Relaxed structures: RbAg2FeV2O8

One point defect at a time was put into RbAg2FeV2O8: V-on-Ag antisite; Rb-on-Ag antisite; Fe interstitial. The perfect cell has 42 atoms. Its lattice was held, and the atoms relaxed.

RbAg2FeV2O8 (P-3), spin-polarized, not the ground state, relaxed in r2SCAN:
{"group": "P-3", "cell": {"a": 5.455, "c": 7.426}, "sites": [["Ag", "2d", "1/3", "2/3", 0.2669], ["Fe", "1b", 0, 0, 0.5], ["O", "2d", "1/3", "2/3", 0.9531], ["O", "6g", 0.0785, 0.3314, 0.6566], ["Rb", "1a", 0, 0, 0], ["V", "2d", "1/3", "2/3", 0.73]]}

RbAg2FeV2O8 (P-3), spin-polarized, not the ground state, relaxed in PBEsol:
{"group": "P-3", "cell": {"a": 5.411, "c": 7.389}, "sites": [["Ag", "2d", "1/3", "2/3", 0.2631], ["Fe", "1b", 0, 0, 0.5], ["O", "2d", "1/3", "2/3", 0.9549], ["O", "6g", 0.0705, 0.33, 0.657], ["Rb", "1a", 0, 0, 0], ["V", "2d", "1/3", "2/3", 0.7302]]}

A neutral V-on-Ag antisite in RbAg2FeV2O8 (P-3), 42-atom cell, spin-polarized, not the ground state, relaxed in r2SCAN:
42
Lattice="-5.4551 0 -7.4262 2.7276 4.7243 -7.4262 2.7276 -4.7243 -7.4262" pbc="T T T"
Fe -0.027 -0.016 -18.538
O 1.62 -0.355 -17.48
O -0.488 1.581 -17.403
O -1.162 -1.186 -17.241
Rb 0.116 0.06 -14.882
O 0.092 -3.105 -14.535
O 2.728 1.477 -14.536
O -2.806 1.626 -14.536
V -2.722 -1.576 -13.007
V 0.016 -3.09 -12.887
Ag 2.732 -1.575 -12.942
V 2.78 1.535 -12.888
V -2.782 1.553 -12.888
Ag 0.005 3.149 -12.802
O -1.747 -3.156 -12.471
O -1.843 0.06 -12.471
O 3.864 0.318 -12.351
O 0.525 -1.542 -12.35
O 1.177 1.244 -12.275
O -2.232 3.087 -12.276
Fe 0.033 -0.021 -11.11
O -0.497 1.574 -10.054
O 1.619 3.501 -10.053
O -1.121 -1.221 -9.977
O -3.833 -0.367 -9.977
O 2.291 -3.123 -9.814
O 1.614 -0.421 -9.815
Ag 0.001 -3.161 -9.473
Ag -2.712 1.574 -9.472
Ag 2.726 1.582 -9.474
V 0.005 3.148 -9.495
V -2.723 -1.577 -9.405
V 2.733 -1.577 -9.229
O 0.004 3.148 -7.833
O -2.723 -1.576 -7.741
O 2.733 -1.576 -7.45
Rb -0.105 0.064 -7.456
Rb 2.729 4.596 -7.456
O 0.877 -1.63 -5.045
O 1.078 1.222 -4.925
O -1.658 0.392 -4.849
Fe 0.009 0.033 -3.684

A neutral V-on-Ag antisite in RbAg2FeV2O8 (P-3), 42-atom cell, spin-polarized, not the ground state, relaxed in PBEsol:
42
Lattice="-5.4106 0 -7.3893 2.7053 4.6857 -7.3893 2.7053 -4.6857 -7.3893" pbc="T T T"
Fe -0.064 -0.056 -18.411
O 1.606 -0.326 -17.417
O -0.508 1.556 -17.321
O -1.12 -1.213 -17.15
O -2.701 -1.562 -14.77
Rb 0.117 0.064 -14.804
O 0.113 -3.047 -14.477
O 2.723 1.425 -14.477
V -2.7 -1.563 -12.957
Ag 2.71 -1.564 -12.931
V 0.031 -3.052 -12.826
V -2.777 1.546 -12.825
V 2.761 1.5 -12.826
Ag 0.005 3.122 -12.752
O -1.753 -3.075 -12.434
O -1.863 0.013 -12.434
O 0.557 -1.507 -12.266
O 3.836 0.272 -12.265
O 1.148 1.243 -12.224
O -2.194 3.072 -12.223
Fe 0.087 -0.033 -11.023
O -0.515 1.548 -10.029
O 1.628 3.46 -10.029
O -1.087 -1.223 -9.932
O -3.801 -0.335 -9.931
O 2.222 -3.106 -9.759
O 1.616 -0.369 -9.76
V 0.005 3.123 -9.471
Ag -0.025 -3.134 -9.394
V -2.701 -1.563 -9.361
Ag -2.678 1.541 -9.394
Ag 2.716 1.591 -9.393
V 2.71 -1.562 -9.173
O 0.005 3.122 -7.806
O -2.7 -1.563 -7.692
Rb -0.108 0.064 -7.414
Rb 2.711 4.555 -7.414
O 2.589 1.617 -7.087
O 0.927 -1.629 -5.046
O 1.033 1.23 -4.875
O -1.645 0.366 -4.835
Fe -0.009 0.087 -3.632

A neutral Rb-on-Ag antisite in RbAg2FeV2O8 (P-3), 42-atom cell, spin-polarized, not the ground state, relaxed in r2SCAN:
{"group": "R3", "cell": {"a": 9.449, "c": 22.279}, "sites": [["Ag", "3a", 0, 0, 0.0901], ["Ag", "3a", 0, 0, 0.4261], ["Ag", "9b", 0.0003, 0.3373, 0.5775], ["Fe", "9b", 0.0002, 0.6687, 0.1672], ["O", "3a", 0, 0, 0.3223], ["O", "3a", 0, 0, 0.6444], ["O", "3a", 0, 0, 0.9856], ["O", "9b", 0.0038, 0.3423, 0.3481], ["O", "9b", 0.0271, 0.5077, 0.4523], ["O", "9b", 0.0494, 0.5239, 0.1141], ["O", "9b", 0.0516, 0.5381, 0.7764], ["O", "9b", 0.1893, 0.7165, 0.8898], ["O", "9b", 0.1945, 0.1388, 0.8851], ["O", "9b", 0.1991, 0.1342, 0.548], ["Rb", "3a", 0, 0, 0.7599], ["Rb", "9b", 0.0049, 0.6668, 0.3326], ["V", "3a", 0, 0, 0.2478], ["V", "3a", 0, 0, 0.571], ["V", "3a", 0, 0, 0.9115], ["V", "9b", 0.0012, 0.3424, 0.7558]]}

A neutral Rb-on-Ag antisite in RbAg2FeV2O8 (P-3), 42-atom cell, spin-polarized, not the ground state, relaxed in PBEsol:
{"group": "R3", "cell": {"a": 9.371, "c": 22.168}, "sites": [["Ag", "3a", 0, 0, 0.0883], ["Ag", "3a", 0, 0, 0.4256], ["Ag", "9b", 0.0004, 0.3371, 0.5786], ["Fe", "9b", 0.0025, 0.6673, 0.834], ["O", "3a", 0, 0, 0.3232], ["O", "3a", 0, 0, 0.6441], ["O", "3a", 0, 0, 0.9859], ["O", "9b", 0.0038, 0.3429, 0.3477], ["O", "9b", 0.0307, 0.5087, 0.453], ["O", "9b", 0.0549, 0.5277, 0.1139], ["O", "9b", 0.0582, 0.5435, 0.7762], ["O", "9b", 0.1909, 0.7216, 0.8904], ["O", "9b", 0.1967, 0.7277, 0.5514], ["O", "9b", 0.2006, 0.7366, 0.2143], ["Rb", "3a", 0, 0, 0.7588], ["Rb", "9b", 0.005, 0.667, 0.3326], ["V", "3a", 0, 0, 0.2482], ["V", "3a", 0, 0, 0.5702], ["V", "3a", 0, 0, 0.9113], ["V", "9b", 0.001, 0.3437, 0.7559]]}

A neutral Fe interstitial in RbAg2FeV2O8 (P-3), 42-atom cell, spin-polarized, not the ground state, relaxed in r2SCAN:
43
Lattice="-5.4551 0 -7.4262 2.7276 4.7243 -7.4262 2.7276 -4.7243 -7.4262" pbc="T T T"
Fe 0.041 -0.157 -18.472
O -1.092 -1.228 -17.258
O 1.666 -0.397 -17.349
O -0.398 1.605 -17.221
Rb 0.207 0.031 -14.916
O 2.625 1.461 -14.605
O -0.167 -3.022 -14.507
O -2.577 1.515 -14.538
Ag -2.274 -1.125 -13.531
V 2.635 1.501 -12.96
V -0.054 -3.123 -12.851
V -2.711 1.573 -12.876
Ag 2.685 -1.616 -12.832
Ag -0.005 3.16 -12.711
O 1.06 1.175 -12.364
O 0.446 -1.571 -12.284
O 3.828 0.382 -12.308
O -2.276 3.16 -12.344
O -1.665 -3.483 -12.194
O -1.61 0.407 -12.188
Fe -3.368 -2.575 -11.689
Fe 0.013 0.001 -11.087
O 2.259 -3.123 -10.207
O -3.791 -0.41 -9.995
O 1.664 -0.363 -10.041
O 1.666 3.509 -10.022
O -0.436 1.571 -9.912
O -1.057 -1.169 -9.836
Ag 0.068 -3.162 -9.523
V 2.704 -1.631 -9.497
Ag -2.685 1.531 -9.397
Ag 2.709 1.564 -9.387
V 0.082 3.134 -9.393
V -2.653 -1.488 -9.258
O 2.417 -1.872 -7.861
O 0.13 3.138 -7.729
O -2.712 -1.395 -7.609
Rb 0.024 0.014 -7.423
Rb 2.732 4.69 -7.447
O 0.547 -1.646 -4.976
O -1.623 0.396 -4.987
O 1.132 1.161 -4.995
Fe 0.017 -0.022 -3.799

A neutral Fe interstitial in RbAg2FeV2O8 (P-3), 42-atom cell, spin-polarized, not the ground state, relaxed in PBEsol:
43
Lattice="-5.4106 0 -7.3893 2.7053 4.6857 -7.3893 2.7053 -4.6857 -7.3893" pbc="T T T"
Fe 0.062 -0.186 -18.372
O -1.079 -1.237 -17.208
O 1.654 -0.346 -17.242
O -0.48 1.631 -17.201
Rb 0.179 0.061 -14.853
Rb -2.69 4.642 -14.795
O 2.559 1.528 -14.557
O -2.558 1.497 -14.466
O -0.118 -2.991 -14.424
Ag -2.305 -1.121 -13.437
V 2.592 1.515 -12.906
V -0.008 -3.109 -12.767
Ag 2.65 -1.619 -12.815
V -2.68 1.554 -12.8
Ag 0.02 3.122 -12.704
O 3.787 0.323 -12.343
O 1.019 1.167 -12.286
O -2.194 3.13 -12.269
O 0.494 -1.557 -12.181
O -1.624 -3.457 -12.124
O -1.608 0.347 -12.116
Fe -3.358 -2.721 -11.72
Fe 0.015 -0.001 -11.025
O 2.187 -3.111 -10.161
O 1.685 3.474 -9.966
O -3.784 -0.274 -9.881
O 1.644 -0.322 -9.938
O -0.456 1.563 -9.871
O -1.053 -1.161 -9.812
Ag 0.052 -3.108 -9.452
V 2.673 -1.627 -9.452
Ag -2.63 1.56 -9.284
Ag 2.672 1.564 -9.311
V 0.087 3.121 -9.348
V -2.669 -1.437 -9.249
O 2.452 -1.892 -7.804
O 0.143 3.119 -7.682
O -2.702 -1.418 -7.595
Rb 0.016 0.004 -7.389
O -1.574 0.335 -4.962
O 1.108 1.179 -4.951
O 0.56 -1.617 -4.918
Fe 0.05 -0.036 -3.77
